Relaxed structures: Cu2GeSe3

In Cu2GeSe3, one Cu atom in 10 was replaced by P or Ru. All runs used one cell of 30 atoms, in which the atoms and the lattice relaxed.

P substituting for Cu in Cu2GeSe3 (Imm2), 1 in 10, relaxed in r2SCAN:
30
Lattice="-6.082 5.8678 -2.5963 5.9414 5.8481 2.8516 8.1244 -0.2138 -5.6749" pbc="T T T"
Se 4.071 5.654 -6.969
Cu 7.99 3.523 -5.58
Cu 4.077 3.701 -5.513
Cu 7.979 7.545 -5.503
Cu 3.923 7.604 -5.428
Se 2.004 3.83 -4.257
Se 6.249 11.315 -4.33
Se 9.993 3.689 -4.243
Se 5.957 7.495 -4.165
Se 10.043 7.708 -4.228
Se 1.836 7.794 -4.136
Se 6.015 3.671 -4.035
Ge 10.227 5.699 -2.983
Cu 2.158 1.951 -2.795
Ge 1.736 5.706 -2.799
Ge -2.1 5.777 -2.846
Cu 5.995 9.448 -2.787
P 5.791 1.788 -2.713
Cu 2.013 9.72 -2.695
Ge 6.06 5.773 -2.402
Se 0.085 1.928 -1.532
Se 3.619 5.932 -1.384
Se 8.488 5.854 -1.363
Se -0.015 9.645 -1.404
Se 4.03 9.669 -1.381
Se 3.977 2.215 -1.243
Se -0.24 5.771 -1.24
Cu 3.92 7.817 0.124
Cu 3.897 4.132 0.191
Ge 6.094 5.723 2.496

P substituting for Cu in Cu2GeSe3 (Imm2), 1 in 10, relaxed in PBEsol (doubtful: it relaxed to a cell whose proportions differ from the given one's by over 8%):
30
Lattice="-6.0547 5.8473 -2.5669 5.8823 5.7854 2.7999 8.0817 -0.2252 -5.6235" pbc="T T T"
Se 4.063 5.626 -6.864
Cu 7.932 3.488 -5.518
Cu 4.043 3.685 -5.467
Cu 7.924 7.472 -5.482
Cu 3.861 7.547 -5.38
Se 9.93 3.635 -4.209
Se 1.991 3.753 -4.237
Se 5.911 7.452 -4.174
Se 9.964 7.655 -4.227
Se 6.212 11.261 -4.247
Se 1.789 7.727 -4.142
Se 5.976 3.642 -4.047
Ge -2.104 5.744 -2.86
Ge 10.161 5.654 -2.95
Ge 1.697 5.646 -2.785
Cu 5.924 9.381 -2.79
P 5.695 1.745 -2.73
Cu 2.154 1.928 -2.739
Cu 1.955 9.622 -2.7
Ge 6.022 5.72 -2.416
Se 0.091 1.94 -1.51
Se 3.625 5.886 -1.397
Se 3.969 9.519 -1.428
Se -0.047 9.558 -1.409
Se 8.393 5.79 -1.336
Se 3.951 2.247 -1.216
Se -0.254 5.718 -1.218
Cu 3.889 7.726 0.122
Cu 3.861 4.155 0.208
Ge 6.066 5.663 2.472

P substituting for Cu in Cu2GeSe3 (Imm2), 1 in 10, relaxed in HSE06:
30
Lattice="-6.0992 5.8629 -2.6192 5.9611 5.8556 2.898 8.146 -0.2218 -5.7404" pbc="T T T"
Se 4.085 5.623 -7.134
Cu 8.002 3.477 -5.632
Cu 4.103 3.665 -5.526
Cu 3.953 7.611 -5.469
Cu 8.001 7.556 -5.51
Se 6.274 11.347 -4.407
Se 10.018 3.696 -4.282
Se 1.986 3.868 -4.281
Se 5.968 7.447 -4.171
Se 10.093 7.691 -4.244
Se 1.775 7.776 -4.137
Se 6.03 3.663 -3.97
Ge 10.274 5.687 -3.036
Cu 2.193 1.931 -2.859
Ge -2.101 5.772 -2.867
Ge 1.723 5.7 -2.822
Cu 6.015 9.46 -2.829
P 5.835 1.768 -2.706
Cu 2.004 9.768 -2.688
Ge 6.073 5.79 -2.369
Se 0.112 1.901 -1.562
Se 8.544 5.849 -1.427
Se 3.587 5.936 -1.427
Se -0.027 9.654 -1.396
Se 4.035 9.737 -1.354
Se 4.032 2.158 -1.254
Se -0.241 5.765 -1.305
Cu 3.937 7.832 0.142
Cu 3.899 4.138 0.193
Ge 6.101 5.726 2.502

Ru substituting for Cu in Cu2GeSe3 (Imm2), 1 in 10, relaxed in r2SCAN:
30
Lattice="-6.0365 5.882 -2.7812 6.0428 5.873 2.7486 8.0549 0.0196 -5.5339" pbc="T T T"
Se 3.938 5.875 -6.923
Se -0.007 5.983 -6.806
Cu 3.982 3.877 -5.577
Cu 3.99 7.873 -5.559
Cu 8.023 7.852 -5.555
Se 6.056 3.905 -4.352
Se 10.077 3.871 -4.274
Se 10.069 7.848 -4.284
Se 1.965 7.918 -4.255
Se 6.002 7.943 -4.261
Se 2.022 3.879 -4.208
Ge 6.059 5.93 -2.957
Ge -2.058 5.833 -2.873
Ge 2.063 5.867 -2.874
Ge 10.086 5.874 -2.939
Cu 2.056 1.954 -2.757
Ru 6.041 2.104 -2.781
Cu 2.011 9.826 -2.792
Cu 6.048 9.825 -2.752
Se 0.046 1.967 -1.467
Se 4.077 1.995 -1.47
Se 0.002 5.888 -1.46
Se 8.062 5.887 -1.467
Se 0.012 9.749 -1.466
Se 4.011 9.736 -1.487
Se 4.134 5.862 -1.416
Cu 0.043 3.92 -0.084
Cu 4.05 3.898 -0.005
Cu 4.061 7.828 -0.004
Ge 6.011 5.858 2.633

Ru substituting for Cu in Cu2GeSe3 (Imm2), 1 in 10, relaxed in PBEsol (doubtful: it relaxed to a cell whose proportions differ from the given one's by over 8%):
30
Lattice="-5.9792 5.858 -2.7532 5.9794 5.8504 2.7367 7.9804 0.008 -5.5069" pbc="T T T"
Se 3.902 5.836 -6.844
Se -0.011 5.931 -6.728
Cu 3.952 3.846 -5.539
Cu 3.971 7.831 -5.534
Cu 7.944 7.806 -5.524
Se 5.999 3.824 -4.321
Se 9.968 3.825 -4.269
Se 9.968 7.828 -4.264
Se 2.01 3.845 -4.186
Se 1.969 7.919 -4.24
Se 5.951 7.94 -4.238
Ge 6.005 5.892 -2.957
Ge -2.05 5.826 -2.855
Ge 9.997 5.836 -2.922
Ge 2.052 5.858 -2.856
Ru 5.98 2.06 -2.753
Cu 1.998 9.793 -2.77
Cu 2.017 1.945 -2.75
Cu 5.988 9.772 -2.712
Se 0.037 1.977 -1.463
Se 4.016 2.029 -1.471
Se 0.02 9.678 -1.468
Se 3.971 9.678 -1.471
Se 4.1 5.838 -1.372
Se -0.004 5.866 -1.419
Se 7.986 5.864 -1.428
Cu 0.024 3.904 -0.085
Cu 4.006 3.891 0.008
Cu 4.011 7.794 0
Ge 5.931 5.82 2.617

Ru substituting for Cu in Cu2GeSe3 (Imm2), 1 in 10, relaxed in r2SCAN+rVV10:
30
Lattice="-6.0118 5.8537 -2.7628 6.0201 5.8468 2.7304 8.0241 0.021 -5.4991" pbc="T T T"
Se 3.917 5.847 -6.875
Se -0.011 5.953 -6.759
Cu 3.968 3.857 -5.538
Cu 3.98 7.834 -5.521
Cu 7.995 7.817 -5.516
Se 6.038 3.89 -4.336
Se 10.033 7.814 -4.261
Se 10.041 3.85 -4.249
Se 2.016 3.858 -4.179
Se 1.967 7.882 -4.225
Se 5.983 7.916 -4.236
Ge 2.062 5.842 -2.853
Ge 10.052 5.847 -2.921
Ge 6.041 5.903 -2.945
Ru 6.016 2.101 -2.759
Ge -2.056 5.804 -2.848
Cu 2.003 9.782 -2.775
Cu 2.043 1.94 -2.739
Cu 6.028 9.784 -2.73
Se 0.042 1.963 -1.46
Se 4.052 1.984 -1.459
Se 0.005 5.867 -1.454
Se 8.035 5.86 -1.458
Se 0.014 9.701 -1.459
Se 3.996 9.69 -1.48
Se 4.124 5.833 -1.407
Cu 0.049 3.91 -0.088
Cu 4.035 3.877 -0.007
Cu 4.046 7.791 -0.008
Ge 5.979 5.833 2.615

Ru substituting for Cu in Cu2GeSe3 (Imm2), 1 in 10, relaxed in HSE06:
30
Lattice="-5.9553 5.8157 -2.7959 6.1227 5.9347 2.6836 8.1096 0.1674 -5.6044" pbc="T T T"
Se 4.117 5.939 -7.021
Cu 8.153 8.034 -5.651
Cu 4.085 7.955 -5.639
Cu 4.174 3.943 -5.533
Se 6.332 4.065 -4.455
Se 1.974 7.939 -4.418
Se 10.219 8.001 -4.387
Se 2.12 3.94 -4.266
Se 10.302 4.074 -4.298
Se 6.123 7.994 -4.346
Se 6.069 0.288 -4.123
Ge 2.087 5.935 -3.019
Ge 6.202 6.023 -3.043
Ge 10.218 6.076 -3.045
Ru 5.896 2.304 -2.852
Ge -1.974 5.711 -2.858
Cu 2.133 9.857 -2.884
Cu 6.211 9.94 -2.871
Cu 2.092 1.999 -2.787
Se 4.16 5.922 -1.624
Se 8.211 5.998 -1.6
Se 4.169 9.765 -1.581
Se 0.069 1.965 -1.468
Se 0.107 5.908 -1.54
Se 0.143 9.819 -1.498
Se 4.06 1.875 -1.391
Cu 0.279 3.962 -0.122
Cu 4.15 3.967 -0.139
Cu 4.154 7.832 -0.082
Ge 6.115 5.978 2.586
